Crystal record: MoMnB8 (P2/m)

This crystal was derived from CrMnB8 (P2/m; itself made from MnB4 by substitution) by replacing Cr by Mo.

Method
PBE: plane-wave DFT (VASP), gave the structure
PET-OMat-S: machine-learned potential, relaxed for itself

Computing times, on virtual CPUs of a shared server
Method | k-points | One run
PBE (VASP) | 6×10×6 | 3.9 min on 2 CPUs
PET-OMat-S | n/a | under 1 s on 1 CPU
One run is the wall time to compute the 10-atom cell from scratch, at fixed geometry with those k-points, plus any analysis of its bands, orbitals and charges, which differs between methods.

The density of states is a broadened average over interpolated bands, and can be 20% or more from the value at the Fermi level itself. The formation energy's elemental references include antiferromagnetic fcc Mn. Bulk MoMnB8 was computed with parallel spins. At its relaxed geometry under PBE, one antiparallel start ends about 55 meV per magnetic atom higher, and no other order was tried.

Properties
Formation energy (eV/atom): PBE gives −0.209, PET-OMat-S gives −0.183
Spin moment per atom (μB): PBE gives 0.07
Volume per atom (Å³): PBE gives 7.93, PET-OMat-S gives 7.90
Bulk modulus (GPa): PET-OMat-S gives 234
Density of states at E_F (states/eV per atom): PBE gives 0.13

It has no band gap in PBE, and the states at the Fermi level are mainly Mn d and Mo d.

Stability
At 0 K, PET-OMat-S finds no imaginary vibration in a supercell of 40 atoms.

Structure
data_MoMnB8
_symmetry_space_group_name_H-M 'P2/m'
_symmetry_Int_Tables_number 10
_cell_length_a 4.816
_cell_length_b 2.958
_cell_length_c 5.569
_cell_angle_alpha 90
_cell_angle_beta 90.08
_cell_angle_gamma 90
loop_
_atom_site_label
_atom_site_fract_x
_atom_site_fract_y
_atom_site_fract_z
B1 0.336 0.5 0.1414
B2 0.1789 0 0.6321
B3 0.7116 0.5 0.1828
B4 0.2314 0 0.3311
Mo1 0 0 0
Mn1 0.5 0.5 0.5